Relaxed structures: Nb2AsP

A uniaxial stress strained Nb2AsP along [100]. Positive strain is tensile. Indices refer to the conventional cell of the ordered crystal (Pc). On the tetragonal axes of the simpler crystal in which As and P aren't told apart, [100] is of the type <110>. The atoms and the rest of the lattice relaxed, so that the only stress is the imposed one.

Nb2AsP (Pc), -0.5% uniaxial strain along [100], relaxed in r2SCAN (VASP):
{"group": "Pc", "cell": {"a": 4.784, "b": 4.807, "c": 6.283, "beta": 112.37}, "sites": [["As", "2a", 0.9138, 0.3771, 0.3325], ["Nb", "2a", 0.0061, 0.1203, 0.0007], ["Nb", "2a", 0.495, 0.3692, 0.4999], ["P", "2a", 0.4198, 0.1267, 0.8363]]}

Nb2AsP (Pc), -0.5% uniaxial strain along [100], relaxed in PBEsol (VASP):
{"group": "Pc", "cell": {"a": 4.755, "b": 4.778, "c": 6.213, "beta": 112.49}, "sites": [["As", "2a", 0.9137, 0.3773, 0.3328], ["Nb", "2a", 0.0061, 0.1202, 0.0003], ["Nb", "2a", 0.4945, 0.369, 0.4994], ["P", "2a", 0.4205, 0.127, 0.837]]}

Nb2AsP (Pc), -1% uniaxial strain along [100], relaxed in r2SCAN (VASP):
{"group": "Pc", "cell": {"a": 4.76, "b": 4.808, "c": 6.29, "beta": 112.22}, "sites": [["As", "2a", 0.9137, 0.377, 0.3323], ["Nb", "2a", 0.0061, 0.1204, 0.0008], ["Nb", "2a", 0.4952, 0.3692, 0.5003], ["P", "2a", 0.4198, 0.1266, 0.8361]]}

Nb2AsP (Pc), -1% uniaxial strain along [100], relaxed in PBEsol (VASP):
{"group": "Pc", "cell": {"a": 4.731, "b": 4.777, "c": 6.222, "beta": 112.34}, "sites": [["As", "2a", 0.9136, 0.3772, 0.3325], ["Nb", "2a", 0.006, 0.1202, 0.0005], ["Nb", "2a", 0.4947, 0.3691, 0.4997], ["P", "2a", 0.4204, 0.127, 0.8367]]}

Nb2AsP (Pc), -1.5% uniaxial strain along [100], relaxed in r2SCAN (VASP):
{"group": "Pc", "cell": {"a": 4.736, "b": 4.808, "c": 6.298, "beta": 112.08}, "sites": [["As", "2a", 0.9136, 0.377, 0.332], ["Nb", "2a", 0.006, 0.1204, 0.001], ["Nb", "2a", 0.4955, 0.3692, 0.5006], ["P", "2a", 0.4197, 0.1265, 0.8359]]}

Nb2AsP (Pc), -1.5% uniaxial strain along [100], relaxed in PBEsol (VASP):
{"group": "Pc", "cell": {"a": 4.707, "b": 4.776, "c": 6.232, "beta": 112.19}, "sites": [["As", "2a", 0.9134, 0.3772, 0.3321], ["Nb", "2a", 0.006, 0.1202, 0.0008], ["Nb", "2a", 0.495, 0.3691, 0.5001], ["P", "2a", 0.4203, 0.1269, 0.8365]]}

Nb2AsP (Pc), -1.5% uniaxial strain along [100], other dimensions held, relaxed in r2SCAN (VASP):
{"group": "Pc", "cell": {"a": 4.736, "b": 4.807, "c": 6.262, "beta": 112.21}, "sites": [["As", "2a", 0.9137, 0.377, 0.3323], ["Nb", "2a", 0.0059, 0.1203, 0.0007], ["Nb", "2a", 0.4952, 0.3692, 0.5003], ["P", "2a", 0.4199, 0.1266, 0.8362]]}

Nb2AsP (Pc), -1.5% uniaxial strain along [100], other dimensions held, relaxed in PBEsol (VASP):
{"group": "Pc", "cell": {"a": 4.707, "b": 4.778, "c": 6.192, "beta": 112.34}, "sites": [["As", "2a", 0.9136, 0.3772, 0.3326], ["Nb", "2a", 0.0059, 0.1202, 0.0003], ["Nb", "2a", 0.4947, 0.369, 0.4997], ["P", "2a", 0.4206, 0.1269, 0.8369]]}
